Relaxed structures: SiC3

In strained SiC3, one C atom in 21 (next to 3 C and 1 Si) was replaced by N, O or P. All runs used one cell of 28 atoms, in which the atoms and the lattice normal to the strained plane relaxed.

SiC3 (R3m), under -0.75% of biaxial strain in the (0001) plane ({111} on the underlying cubic axes), relaxed in PBEsol (VASP):
{"group": "R3m", "cell": {"a": 2.799, "c": 14.054}, "sites": [["C", "3a", 0, 0, 0.0039], ["C", "3a", 0, 0, 0.1128], ["C", "3a", 0, 0, 0.634], ["Si", "3a", 0, 0, 0.4994]]}

N substituting for C (next to 3 C and 1 Si) in SiC3 (R3m), under -0.75% of biaxial strain in the (0001) plane ({111} on the underlying cubic axes), 1 in 21, spin-polarized, relaxed in PBEsol (VASP):
28
Lattice="-2.7721 -3.2173 4.6329 -1.3724 4.0559 4.6647 -4.2265 0.7929 -4.6815" pbc="T T T"
C -5.596 -0.017 -1.667
C -2.798 0.002 -1.564
C -4.207 2.443 -1.565
C -5.599 0.008 -0.128
C -2.797 -0.013 -0.059
C -4.127 2.496 -0.047
C -5.601 -1.569 0.402
C -4.223 0.819 0.427
C -1.399 0.781 0.478
N -5.277 3.422 0.542
Si -5.589 -1.604 2.302
Si -2.786 -1.634 2.298
Si -6.989 0.821 2.268
Si -4.199 0.796 2.293
Si -5.527 3.272 2.271
Si -1.387 0.832 2.361
Si -2.774 3.235 2.364
C -4.179 -0.816 3.046
C -5.586 1.643 3.005
C -2.812 1.607 3.088
C -3.141 1.414 4.496
C -4.182 -0.85 4.572
C -8.28 1.657 4.589
C -5.613 1.651 4.553
C -5.545 -0.012 5.082
C -2.861 -0.017 5.06
C -4.248 2.356 5.074
C -4.139 0.819 7.758

O substituting for C (next to 3 C and 1 Si) in SiC3 (R3m), under -0.75% of biaxial strain in the (0001) plane ({111} on the underlying cubic axes), 1 in 21, relaxed in PBEsol (VASP):
28
Lattice="-2.7564 -3.257 4.6447 -1.3567 4.0161 4.6196 -4.2422 0.8326 -4.6961" pbc="T T T"
C -5.599 0 -1.705
C -2.822 0.021 -1.595
C -4.217 2.438 -1.526
C -5.58 0.045 -0.148
C -2.826 -0.012 -0.081
C -4.05 2.337 -0.025
C -5.675 -1.517 0.399
C -4.148 0.778 0.403
C -1.396 0.9 0.453
O -5.194 2.975 0.629
Si -5.516 3.18 2.249
Si -5.602 -1.613 2.292
Si -2.797 -1.625 2.291
Si -7.02 0.788 2.307
Si -4.199 0.787 2.288
Si -2.768 3.219 2.336
Si -1.378 0.834 2.354
C -4.185 -0.82 3.048
C -5.602 1.594 3.032
C -2.807 1.6 3.114
C -2.804 -2.82 4.531
C -3.16 1.414 4.494
C -5.656 1.607 4.544
C -4.208 -0.804 4.572
C -4.254 2.349 5.034
C -5.532 -0.055 5.087
C -2.862 0 5.08
C -4.156 0.8 7.769

P substituting for C (next to 3 C and 1 Si) in SiC3 (R3m), under -0.75% of biaxial strain in the (0001) plane ({111} on the underlying cubic axes), 1 in 21, relaxed in PBEsol (VASP):
{"group": "R3", "cell": {"a": 7.407, "c": 14.382}, "sites": [["C", "3a", 0, 0, 0.2907], ["C", "3a", 0, 0, 0.3993], ["C", "9b", 0.0414, 0.2343, 0.587], ["C", "9b", 0.049, 0.2418, 0.0669], ["C", "9b", 0.0529, 0.2617, 0.9603], ["C", "9b", 0.138, 0.7147, 0.3949], ["C", "9b", 0.1393, 0.7129, 0.2889], ["C", "9b", 0.1485, 0.7137, 0.9201], ["P", "3a", 0, 0, 0.918], ["Si", "3a", 0, 0, 0.7696], ["Si", "9b", 0.0501, 0.2386, 0.4537], ["Si", "9b", 0.1437, 0.716, 0.7858]]}
